Relaxed structures: VCrMo2N4

Biaxial strain was applied to VCrMo2N4 in the (0001) plane. Positive strain is tensile. The atoms and the rest of the lattice relaxed, so that the only stress is the imposed one.

VCrMo2N4 (P-3m1), -1.2% biaxial strain in the (0001) plane, relaxed in PBE (VASP) (doubtful):
{"group": "P-3m1", "cell": {"a": 2.772, "c": 10.952}, "sites": [["Cr", "1b", 0, 0, 0.5], ["Mo", "2c", 0, 0, 0.2526], ["N", "2d", "1/3", "2/3", 0.385], ["N", "2d", "1/3", "2/3", 0.8815], ["V", "1a", 0, 0, 0]]}

VCrMo2N4 (P-3m1), -2.4% biaxial strain in the (0001) plane, relaxed in PBE (VASP) (doubtful):
{"group": "P-3m1", "cell": {"a": 2.738, "c": 11.02}, "sites": [["Cr", "1b", 0, 0, 0.5], ["Mo", "2c", 0, 0, 0.2524], ["N", "2d", "1/3", "2/3", 0.385], ["N", "2d", "1/3", "2/3", 0.8816], ["V", "1a", 0, 0, 0]]}

VCrMo2N4 (P-3m1), -3.6% biaxial strain in the (0001) plane, relaxed in PBE (VASP) (doubtful):
{"group": "P-3m1", "cell": {"a": 2.704, "c": 11.091}, "sites": [["Cr", "1b", 0, 0, 0.5], ["Mo", "2c", 0, 0, 0.2523], ["N", "2d", "1/3", "2/3", 0.385], ["N", "2d", "1/3", "2/3", 0.8817], ["V", "1a", 0, 0, 0]]}

VCrMo2N4 (P-3m1), -3.6% biaxial strain in the (0001) plane, other dimensions held, relaxed in PBE (VASP) (doubtful):
{"group": "P-3m1", "cell": {"a": 2.704, "c": 10.885}, "sites": [["Cr", "1b", 0, 0, 0.5], ["Mo", "2c", 0, 0, 0.2524], ["N", "2d", "1/3", "2/3", 0.3853], ["N", "2d", "1/3", "2/3", 0.8818], ["V", "1a", 0, 0, 0]]}
